Orthorhombic CoSbTe from first principles

CoSbTe was derived from IrAsTe (Pmn21) by replacing As by Sb, then replacing Ir by Co.

r2SCAN: meta-GGA DFT (VASP), gave the structure
HSE06: hybrid DFT (VASP), at the r2SCAN geometry
PBEsol: plane-wave DFT (VASP), relaxed for itself
MACE-MPA-0: machine-learned potential, relaxed for itself

Computing times, on virtual CPUs of a shared Intel Xeon server
Method | k-points | One run
r2SCAN (VASP) | 9×7×6 | not given
PBEsol (VASP) | 9×7×6 | not given
OFR2 (VASP) | 9×7×6 | not given
HSE06 (VASP) | 8×6×6 | not given
MACE-MPA-0 | n/a | under 1 s on 1 CPU
PBEsol+DMFT (w2dynamics) | 10×6×6 | 6.7 min on 8 CPUs
One run is the wall time to compute the 6-atom cell from scratch, at fixed geometry with those k-points, plus any analysis of its bands, orbitals and charges, which differs between methods. HSE06 (VASP) takes its exact exchange from every second k-point along each axis. DMFT's k-points and times are for primitive cells, which can have fewer atoms, and one run covers its bands and all the iterations of its loop.

The properties listed below are for a state with no moment on Co. Optical values are for the mean permittivity over polarisations, from direct transitions, broadened by 0.1 eV or more, and lack excitons, local fields and phonons. They have a k-mesh of their own (14×12×10), which can leave them a few per cent off. Free electrons have Gaussian fillings of 0.2 eV here, and an assumed damping of 0.1 eV. In tests on known metals, the reflectance of orange or red light was typically 5 points off, but up to 30 in coloured ones such as copper and gold. In tests on known crystals, the index and extinction at 193 nm were typically 0.1 off, and at times 0.6. HSE06 tends to make a metal's bands too wide and its moments too large, so a GGA is often nearer to measurement. The density of states is a broadened average over interpolated bands, and can be 20% or more from the value at the Fermi level itself.

Property | Method and value
Formation energy (eV/atom) | r2SCAN gives −0.204, PBEsol gives −0.293, MACE-MPA-0 gives −0.232
Volume per atom (Å³) | r2SCAN gives 20.87, PBEsol gives 20.26, MACE-MPA-0 gives 21.20
Reflectance at 589 nm (%) | r2SCAN gives 52.2, PBEsol gives 55.7
Refractive index at 589 nm | r2SCAN gives 4.84, PBEsol gives 4.78
Extinction coefficient at 193 nm | r2SCAN gives 2.13, PBEsol gives 2.25
Bulk modulus (GPa) | MACE-MPA-0 gives 97
Density of states at E_F (states/eV per atom) | r2SCAN gives 0.28, HSE06 gives 0.11, PBEsol gives 0.36

It has no band gap in r2SCAN, and the states at the Fermi level are mainly Co d. It has none in HSE06 either. Dynamical mean-field theory (PBEsol+DMFT in w2dynamics; U = 7.3 eV and J = 0.88 eV on Co d; a static U of 2 eV on Sb p and 2 eV on Te p) describes the paramagnet at 600 K. Such results depend on U and J, and some true Mott insulators stay metals. The paramagnet is a Fermi liquid. It has a mass enhancement of 1.2 and no large unscreened d moment.

At 0 K, MACE-MPA-0 finds no imaginary vibration in a supercell of 48 atoms.

{"space_group": "Pmn21 (No. 31)", "abc_angstrom": [3.85, 5.236, 6.212], "angles": [90, 90, 90], "sites": [["Sb", "2a", 0, 0.0228, 0.3555], ["Te", "2a", 0, 0.4675, 0.6315], ["Co", "2a", 0, 0.252, 0.9967]]}